Relaxed structures: YVAl6

Films of YVAl6 with (100) faces were cut to different thicknesses. Each has the bulk's composition, and bare surfaces. The in-plane lattice was held at the bulk's, and all atoms relaxed.

The (100) surface of YVAl6 (I4mm), 4.0 Å film, relaxed in PBEsol (GPAW):
16
Lattice="16.8201 0 0 0 3.9942 0 0 0 14.9973" pbc="T T F"
Y 10.31 1.997 5.813
Al 8.04 0 6.195
Al 12.667 0 6.365
Al 15.009 1.997 6.486
Al 0.105 0 6.685
Al 4.393 0 6.892
Al 1.985 1.997 6.948
V 6.362 1.997 6.904
Al 10.396 0 8.049
V 14.772 0 8.093
Al 12.803 1.997 8.105
Al 8.515 1.997 8.313
Al 6.598 0 8.511
Al 4.257 1.997 8.632
Al 16.45 1.997 8.803
Y 1.9 0 9.184

The (100) surface of YVAl6 (I4mm), 6.0 Å film, relaxed in PBEsol (GPAW):
24
Lattice="16.8201 0 0 0 3.9942 0 0 0 16.9945" pbc="T T F"
Y 10.414 1.997 6.248
Al 8.166 0 6.435
Al 2.619 1.997 6.379
Al 4.519 0 6.462
Al 16.461 0 6.453
Al 12.734 0 6.628
Al 14.564 1.997 6.552
V 6.403 1.997 6.803
Y 1.906 0 8.497
Al 6.368 0 8.497
Al 10.376 0 8.497
V 14.704 0 8.497
Al 4.375 1.997 8.497
Al 8.384 1.997 8.497
Al 12.703 1.997 8.497
Al 16.496 1.997 8.497
V 6.403 1.997 10.192
Al 12.734 0 10.366
Al 14.564 1.997 10.443
Al 4.519 0 10.532
Al 16.461 0 10.542
Al 8.166 0 10.56
Al 2.619 1.997 10.615
Y 10.414 1.997 10.746

The (100) surface of YVAl6 (I4mm), 8.0 Å film, relaxed in PBEsol (GPAW):
32
Lattice="16.8201 0 0 0 3.9942 0 0 0 18.9918" pbc="T T F"
Al 3.293 1.997 5.959
Al 4.88 0 6.294
Al 16.085 0 6.298
Y 10.416 1.997 6.458
Al 8.222 0 6.579
Al 14.299 1.997 6.608
Al 12.613 0 6.908
V 6.484 1.997 6.903
Y 1.908 0 7.88
Al 16.5 1.997 8.262
Al 4.324 1.997 8.432
Al 6.345 0 8.587
V 14.695 0 8.701
Al 8.37 1.997 8.689
Al 12.557 1.997 8.741
Al 10.39 0 8.756
Al 1.98 1.997 10.236
Al 4.147 0 10.251
Al 16.78 0 10.302
V 6.285 1.997 10.291
Al 14.755 1.997 10.405
Al 12.734 0 10.56
Al 8.09 0 10.729
Y 10.318 1.997 11.111
V 14.894 0 12.089
Al 4.203 1.997 12.084
Al 5.889 0 12.384
Al 16.632 1.997 12.413
Y 2.006 0 12.534
Al 7.675 1.997 12.694
Al 13.29 1.997 12.698
Al 11.703 0 13.033

The (100) surface of YVAl6 (I4mm), 10.0 Å film, relaxed in PBEsol (GPAW):
40
Lattice="16.8201 0 0 0 3.9942 0 0 0 20.9891" pbc="T T F"
Al 3.079 1.997 6.24
Y 10.429 1.997 6.223
Al 4.715 0 6.436
Al 16.32 0 6.408
Al 8.094 0 6.452
Al 14.53 1.997 6.605
Al 12.748 0 6.697
V 6.336 1.997 6.919
Y 1.94 0 8.218
Al 10.401 0 8.377
Al 8.339 1.997 8.464
Al 16.551 1.997 8.463
Al 12.695 1.997 8.562
Al 6.295 0 8.656
V 14.742 0 8.696
Al 4.33 1.997 8.662
Al 4.143 0 10.495
Al 8.305 0 10.495
Al 12.698 0 10.495
Al 16.684 0 10.495
Al 1.98 1.997 10.495
V 6.484 1.997 10.495
Y 10.4 1.997 10.495
Al 14.669 1.997 10.495
Al 6.295 0 12.333
V 14.742 0 12.293
Al 4.33 1.997 12.327
Al 12.695 1.997 12.427
Al 8.339 1.997 12.525
Al 16.551 1.997 12.526
Al 10.401 0 12.612
Y 1.94 0 12.771
V 6.336 1.997 14.07
Al 12.748 0 14.292
Al 14.53 1.997 14.384
Al 8.094 0 14.537
Al 4.715 0 14.553
Al 16.32 0 14.582
Al 3.079 1.997 14.749
Y 10.429 1.997 14.766
